Relaxed structures: In2SeS

Sheets with different numbers of (0001) layers were taken from layered In2SeS, stacked as in the bulk. Each sheet stands free in vacuum, and its atoms and in-plane lattice relaxed.

In2SeS (P63mc), relaxed in r2SCAN+D3(BJ):
{"group": "P6_3mc", "cell": {"a": 3.946, "c": 16.642}, "sites": [["In", "2b", "1/3", "2/3", 0.6636], ["In", "2b", "1/3", "2/3", 0.8311], ["S", "2b", "1/3", "2/3", 0.096], ["Se", "2b", "1/3", "2/3", 0.4093]]}

In2SeS (P63mc), relaxed in rVV10:
{"group": "P6_3mc", "cell": {"a": 4.027, "c": 16.591}, "sites": [["In", "2b", "1/3", "2/3", 0.6618], ["In", "2b", "1/3", "2/3", 0.8327], ["S", "2b", "1/3", "2/3", 0.0929], ["Se", "2b", "1/3", "2/3", 0.4126]]}

A sheet of In2SeS (P63mc), 2 layers, relaxed in r2SCAN+D3(BJ):
8
Lattice="3.9429 0 0 -1.9715 3.4147 0 0 0 26.6396" pbc="T T F"
Se 0 2.276 6.542
In 1.971 1.138 7.852
In 1.971 1.138 10.641
S 0 2.276 11.765
Se 1.971 1.138 14.875
In 0 2.276 16.181
In 0 2.276 18.97
S 1.971 1.138 20.099

A sheet of In2SeS (P63mc), 2 layers, relaxed in rVV10:
8
Lattice="4.0182 0 0 -2.0091 3.4799 0 0 0 26.6396" pbc="T T F"
Se 0 2.32 6.501
In 2.009 1.16 7.838
In 2.009 1.16 10.674
S 0 2.32 11.817
Se 2.009 1.16 14.819
In 0 2.32 16.153
In 0 2.32 18.989
S 2.009 1.16 20.133

A sheet of In2SeS (P63mc), 3 layers, relaxed in r2SCAN+D3(BJ):
12
Lattice="3.944 0 0 -1.972 3.4156 0 0 0 34.9774" pbc="T T F"
Se 0 2.277 6.544
In 1.972 1.139 7.853
In 1.972 1.139 10.642
S 0 2.277 11.766
Se 1.972 1.139 14.881
In 0 2.277 16.186
In 0 2.277 18.973
S 1.972 1.139 20.096
Se 0 2.277 23.213
In 1.972 1.139 24.518
In 1.972 1.139 27.307
S 0 2.277 28.435

A sheet of In2SeS (P63mc), 3 layers, relaxed in rVV10:
12
Lattice="4.0232 0 0 -2.0116 3.4842 0 0 0 34.9774" pbc="T T F"
Se 0 2.323 6.552
In 2.012 1.161 7.886
In 2.012 1.161 10.721
S 0 2.323 11.861
Se 2.012 1.161 14.835
In 0 2.323 16.165
In 0 2.323 19
S 2.012 1.161 20.138
Se 0 2.323 23.112
In 2.012 1.161 24.444
In 2.012 1.161 27.279
S 0 2.323 28.42
